Computed properties of GaSb2B3N6 (P3m1)

This crystal was built from GaAl2B3N6 (P3m1; itself made from BN by substitution) by replacing Al by Sb.

How was it computed?
Structure relaxed by PBE+D3(BJ) in the program VASP. Also run on that structure: the hybrid HSEsol (VASP).

Computing times, on virtual CPUs of a shared server
Method | k-points | One run
PBE+D3(BJ) (VASP) | 13×13×2 | 3.8 min on 1 CPU
r2SCAN+rVV10 (VASP) | 13×13×2 | 26 min on 2 CPUs
HSEsol (VASP) | 8×8×1 | 8.9 min on 8 CPUs
One run is the wall time to compute the 12-atom cell from scratch, at fixed geometry with those k-points, plus any analysis of its bands, orbitals and charges, which differs between methods.

A machine-learned potential finds that this structure, once disturbed, distorts and gains at least 232 meV per atom. The HSEsol k-mesh misses a band edge, which was reached by a step of 0.10 eV along the PBE+D3(BJ) bands.

What does the calculation predict?
Property | PBE+D3(BJ) | HSEsol
Band gap (eV) | 0.08 | 0.62
Formation energy (eV/atom) | 0.285 | n/a
Volume per atom (Å³) | 12.37 | n/a

With 18×18×3 k-points in place of 13×13×2, PBE+D3(BJ) gives a band gap of 0.13 eV.

What is known of its stability?
In PBE+D3(BJ) it is unstable against its elements.

Where are the atoms?
The crystal is trigonal (P3m1). Its primitive cell in extended XYZ format, in Å:
12
Lattice="2.8055 0 0 -1.4027 2.4296 0 0 0 21.7794" pbc="T T T"
B 0 0 12.575
B 0 0 9.249
B 0 0 20.353
N 1.403 0.81 1.537
N 0 1.62 4.103
N 1.403 0.81 9.233
N 0 1.62 12.556
N 1.403 0.81 15.55
N 0 1.62 20.337
Sb 0 0 2.696
Sb 0 0 16.769
Ga 0 0 5.72

Ga has 3 N at 2.29 Å; B has 3 N at 1.62 Å.